Relaxed structures: SiC

Biaxial strain was applied to SiC in the (100) plane. Positive strain is tensile. The atoms and the rest of the lattice relaxed, so that the only stress is the imposed one.

SiC (Pmm2), relaxed in PBEsol (VASP):
{"group": "Pmm2", "cell": {"a": 2.794, "b": 9.999, "c": 4.517}, "sites": [["C", "2g", 0, 0.1693, 0.7891], ["C", "2h", 0.5, 0.1783, 0.9799], ["C", "2h", 0.5, 0.2895, 0.2087], ["Si", "1a", 0, 0, 0.5938], ["Si", "1b", 0, 0.5, 0.6926], ["Si", "1c", 0.5, 0, 0.1777], ["Si", "1d", 0.5, 0.5, 0.1417], ["Si", "2g", 0, 0.2948, 0.4693]]}

SiC (Pmm2), +1.5% biaxial strain in the (100) plane, relaxed in PBEsol (VASP):
{"group": "Pmm2", "cell": {"a": 2.773, "b": 10.143, "c": 4.588}, "sites": [["C", "2g", 0, 0.1697, 0.7911], ["C", "2h", 0.5, 0.1787, 0.9804], ["C", "2h", 0.5, 0.2877, 0.2088], ["Si", "1a", 0, 0, 0.5985], ["Si", "1b", 0, 0.5, 0.6838], ["Si", "1c", 0.5, 0, 0.1783], ["Si", "1d", 0.5, 0.5, 0.1403], ["Si", "2g", 0, 0.2935, 0.4692]]}

SiC (Pmm2), +3% biaxial strain in the (100) plane, relaxed in PBEsol (VASP):
{"group": "Pmm2", "cell": {"a": 2.758, "b": 10.293, "c": 4.655}, "sites": [["C", "2g", 0, 0.1706, 0.7933], ["C", "2h", 0.5, 0.1798, 0.9808], ["C", "2h", 0.5, 0.286, 0.2094], ["Si", "1a", 0, 0, 0.6043], ["Si", "1b", 0, 0.5, 0.6759], ["Si", "1c", 0.5, 0, 0.1787], ["Si", "1d", 0.5, 0.5, 0.1365], ["Si", "2g", 0, 0.2925, 0.4688]]}

SiC (Pmm2), +4.5% biaxial strain in the (100) plane, relaxed in PBEsol (VASP):
{"group": "Pmm2", "cell": {"a": 2.719, "b": 10.443, "c": 4.723}, "sites": [["C", "2g", 0, 0.1808, 0.7955], ["C", "2h", 0.5, 0.1938, 0.9746], ["C", "2h", 0.5, 0.2925, 0.2076], ["Si", "1a", 0, 0, 0.6367], ["Si", "1b", 0, 0.5, 0.678], ["Si", "1c", 0.5, 0, 0.1656], ["Si", "1d", 0.5, 0.5, 0.1296], ["Si", "2g", 0, 0.2958, 0.4673]]}

SiC (Pmm2), +4.5% biaxial strain in the (100) plane, other dimensions held, relaxed in PBEsol (VASP):
{"group": "Pmm2", "cell": {"a": 2.794, "b": 10.443, "c": 4.723}, "sites": [["C", "2g", 0, 0.1688, 0.7953], ["C", "2h", 0.5, 0.1773, 0.9829], ["C", "2h", 0.5, 0.2806, 0.2128], ["Si", "1a", 0, 0, 0.6043], ["Si", "1b", 0, 0.5, 0.6652], ["Si", "1c", 0.5, 0, 0.1826], ["Si", "1d", 0.5, 0.5, 0.1321], ["Si", "2g", 0, 0.29, 0.4669]]}
